Relaxed structures: Hf2Zr2C3N

The amount of Nb in strained Hf2Zr2C3N was varied, by putting it in place of one Zr atom in cells of 32 and 16 atoms. In each cell the atoms and the lattice normal to the strained plane relaxed.

Hf2Zr2C3N (C2/m), under +0.8% of biaxial strain in the (10-10) plane (on the ordered crystal's own axes), relaxed in PBE (VASP):
{"group": "C2/m", "cell": {"a": 5.681, "b": 3.32, "c": 10.977, "beta": 99.93}, "sites": [["C", "2d", 0, 0.5, 0.5], ["C", "4i", 0.2494, 0.5, 0.2485], ["Hf", "4i", 0.1256, 0, 0.3773], ["N", "2a", 0, 0, 0], ["Zr", "4i", 0.1245, 0.5, 0.871]]}

Nb substituting for Zr in Hf2Zr2C3N (C2/m), under +0.8% of biaxial strain in the (10-10) plane (on the ordered crystal's own axes), 12.5% Nb, relaxed in PBE (VASP):
32
Lattice="0.0027 -3.3198 5.6564 -0.0027 -3.3198 -5.6564 10.8147 0 3.7761" pbc="T T T"
Zr 1.403 -3.32 -3.777
C 2.681 -3.32 -1.887
Hf 6.736 -3.32 -1.88
Zr 1.379 -4.985 -0.951
Zr 1.379 -1.654 -0.951
Hf 4.081 -3.32 0
C 8.132 -3.32 0.005
C 2.682 -4.982 0.945
Hf 6.738 -4.979 0.947
C 2.682 -1.658 0.945
Hf 6.738 -1.661 0.947
Zr 1.378 -3.32 1.886
C 5.413 -3.32 1.891
Zr 9.448 -3.32 1.883
C 5.408 0 1.888
Hf 4.084 -4.976 2.83
C 8.148 -5.021 2.81
Hf 4.084 -1.663 2.83
C 8.148 -1.618 2.81
C 2.688 -3.32 3.772
Hf 6.767 -3.32 3.776
N 10.812 -3.32 3.777
C 5.414 -4.978 4.715
Zr 9.448 -4.993 4.73
C 5.414 -1.662 4.715
Zr 9.448 -1.647 4.73
Hf 4.087 -3.32 5.653
C 8.148 -3.32 5.706
N 10.797 -4.972 6.609
N 10.797 -1.667 6.609
Nb 9.315 -3.32 7.553
N 10.796 -3.32 9.42

Nb substituting for Zr in Hf2Zr2C3N (C2/m), under +0.8% of biaxial strain in the (10-10) plane (on the ordered crystal's own axes), 25% Nb, relaxed in PBE (VASP):
16
Lattice="0 -3.3198 0 0.0046 0 5.6304 -10.8137 -1.6599 -0.947" pbc="T T T"
C -8.133 -3.32 -0.003
Hf -4.04 -3.32 -0.003
Zr -9.433 -1.66 0.933
C -5.393 -1.66 0.933
Zr -1.345 -1.66 0.948
Hf -6.73 -3.32 1.871
C -2.661 -3.32 1.918
C -8.133 -1.66 2.809
Hf -4.064 -1.66 2.814
N -0.038 -1.66 2.829
Zr -9.452 -3.32 3.738
Nb -1.446 -3.32 3.738
C -5.397 -3.32 3.753
C -2.645 -1.66 4.649
Hf -6.728 -1.66 4.687
N -0.018 -3.32 5.617
